Crystal record: SnFe3Ge2 (P-6m2)

The starting structure is that of FeGe (P6/mmm), with 1/3 of the Ge replaced by Sn in one ordered arrangement.

PBEsol: plane-wave DFT (GPAW), gave the structure
r2SCAN: meta-GGA DFT (VASP), at the PBEsol geometry

Computing times, on virtual CPUs of a shared server
Method | k-points | One run
PBEsol (GPAW) | 9×9×9 | 3.9 min on 2 CPUs
r2SCAN (VASP) | 9×9×9 | not given
One run is the wall time to compute the 6-atom cell from scratch, at fixed geometry with those k-points, plus any analysis of its bands, orbitals and charges, which differs between methods.

The density of states is a broadened average over interpolated bands, and can be 20% or more from the value at the Fermi level itself. The spins were started parallel.

data_SnFe3Ge2
_symmetry_space_group_name_H-M 'P-6m2'
_symmetry_Int_Tables_number 187
_cell_length_a 4.963
_cell_length_b 4.963
_cell_length_c 4.235
_cell_angle_alpha 90
_cell_angle_beta 90
_cell_angle_gamma 120
loop_
_atom_site_label
_atom_site_fract_x
_atom_site_fract_y
_atom_site_fract_z
Fe1 0.3243 0.1622 0
Ge1 0.3333 0.6667 0
Ge2 0 0 0.5
Sn1 0.6667 0.3333 0.5

Property | Method and value
Formation energy (eV/atom) | PBEsol gives −0.115
Spin moment per atom (μB) | PBEsol gives 0.71, r2SCAN gives 1.11
Volume per atom (Å³) | PBEsol gives 15.06
Density of states within 0.4 eV of E_F (states/eV per atom) | PBEsol gives 0.81, r2SCAN gives 0.52

It has no band gap in PBEsol, and the states at the Fermi level are mainly Fe d.

In PBEsol an antiparallel order lies 8 meV per Fe atom lower.